Computed properties of Ti4CoPtAl4 (P-1)

Ti4CoPtAl4 was modelled from Ti2CoAl2 (C2/m; itself made from Al by substitution) by replacing 50% of the Co by Ir in an ordered pattern, then replacing Ir by Pt.

Method
r2SCAN: meta-GGA DFT (our DFT code), gave the structure
HSE06: hybrid DFT (our DFT code), relaxed for itself
PBEsol: plane-wave DFT (our DFT code), relaxed for itself

Computing times, on virtual CPUs of a shared AMD EPYC server
Method | k-points | One run
r2SCAN (our DFT code) | 7×6×6 | 2 min on 1 CPU
PBEsol (our DFT code) | 7×6×6 | 87 s on 1 CPU
OFR2 (VASP) | 7×6×6 | not given
r2SCAN (our DFT code, second run) | 7×6×6 | 2.1 min on 2 CPUs
HSE06 (our DFT code) | 7×6×6 | 84 s on 6 CPUs
One run is the wall time to compute the 10-atom cell from scratch, at fixed geometry with those k-points, plus any analysis of its bands, orbitals and charges, which differs between methods.

The properties listed below are for a state with no moment on Co. HSE06 tends to make a metal's bands too wide and its moments too large, so a GGA is often nearer to measurement. The density of states is a broadened average over interpolated bands, and can be 20% or more from the value at the Fermi level itself.

Properties
Property | Method and value
Formation energy (eV/atom) | r2SCAN gives −0.474, HSE06 gives −0.458, PBEsol gives −0.461
Volume per atom (Å³) | r2SCAN gives 15.14, HSE06 gives 15.08, PBEsol gives 14.92
Bulk modulus (GPa) | PBEsol gives 135
Density of states at E_F (states/eV per atom) | r2SCAN gives 0.70, HSE06 gives 0.42, PBEsol gives 0.83
Shear modulus (GPa) | PBEsol gives 57
Debye temperature from elasticity (K) | PBEsol gives 412

It has no band gap in r2SCAN. It has none in HSE06 either.

Stability
At 0 K, r2SCAN finds no imaginary vibration at the zone centre, though the machine-learned potential PET-OMat-S finds a vibration that is very soft or unstable.

Structure
The crystal is triclinic (P-1). Its primitive cell in extended XYZ format, in Å:
10
Lattice="0.3878 1.4606 4.8371 -5.2948 -1.4601 0.8153 0.0003 -5.8408 -0.0005" pbc="T T T"
Al -3.293 -4.428 4.68
Al -3.264 -1.411 4.685
Al -1.642 -4.43 0.967
Al -1.613 -1.412 0.972
Ti -4.645 -4.412 2.109
Ti -4.64 -1.428 2.127
Ti -0.267 -4.412 3.525
Ti -0.262 -1.428 3.543
Pt -2.453 -2.92 2.826
Co -2.453 0 2.826